Cs2CaZn2Se4 (C2/m)

Cs2CaZn2Se4 was modelled from Cs2CaCd2S4 (C2/m) by replacing Cd by Zn, then replacing S by Se.

Method
The geometry is from HSE06 (420 eV cutoff) under symmetry constraints. Values from r2SCAN, r2SCAN+SOC and the machine-learned potential PET-OMAD-S+D3(BJ) follow a separate relaxation.

Computing times, on virtual CPUs of a shared AMD EPYC server
Method | k-points | One run
HSE06 | 4×2×4 | 60 s on 2 CPUs
r2SCAN | 7×4×7 | 2 min on 1 CPU
r2SCAN+SOC | 7×4×7 | 1.9 min on 4 CPUs
PET-OMAD-S+D3(BJ) | n/a | under 1 s on 1 CPU
One run is the wall time to compute the 9-atom cell from scratch, at fixed geometry with those k-points, plus any analysis of its bands, orbitals and charges, which differs between methods. Semilocal runs correct the energies, forces and stresses of HSE06 for a coarse k-mesh, and a single run's time leaves them out.

The HSE06 k-mesh is coarse, which can put its gap about 0.05 eV off.

Structure
The crystal is monoclinic, C2/m (No. 12), with a = 16.182 Å, b = 4.222 Å, c = 8.416 Å, β = 108.5°. Its sites are Se 4i (0.2038, 0, 0.154), 4i (0.4743, 0, 0.223); Ca 2a (0, 0, 0); Zn 4i (0.3288, 0, 0.027); Cs 4i (0.1287, 0, 0.544).

Stability
At 0 K, PBEsol in a DFT program finds no imaginary vibration at the zone centre.

Properties
Band gap (eV): HSE06 gives 2.92, r2SCAN gives 2.51, r2SCAN+SOC gives 2.43
Formation energy (eV/atom): HSE06 gives −1.347, r2SCAN gives −1.408, r2SCAN+SOC gives −1.407, PET-OMAD-S+D3(BJ) gives −1.222
Volume per atom (Å³): HSE06 gives 30.29, r2SCAN gives 29.90, r2SCAN+SOC gives 29.90, PET-OMAD-S+D3(BJ) gives 26.88
Bulk modulus (GPa): HSE06 gives 26, r2SCAN gives 28, PET-OMAD-S+D3(BJ) gives 33
Harmonic-mean electron mass (m_e): r2SCAN gives 0.257, r2SCAN+SOC gives 0.257
Harmonic-mean hole mass (m_e): r2SCAN+SOC gives 0.68
Shear modulus (GPa): HSE06 gives 16, r2SCAN gives 17, PET-OMAD-S+D3(BJ) gives 18

In HSE06 the gap is direct.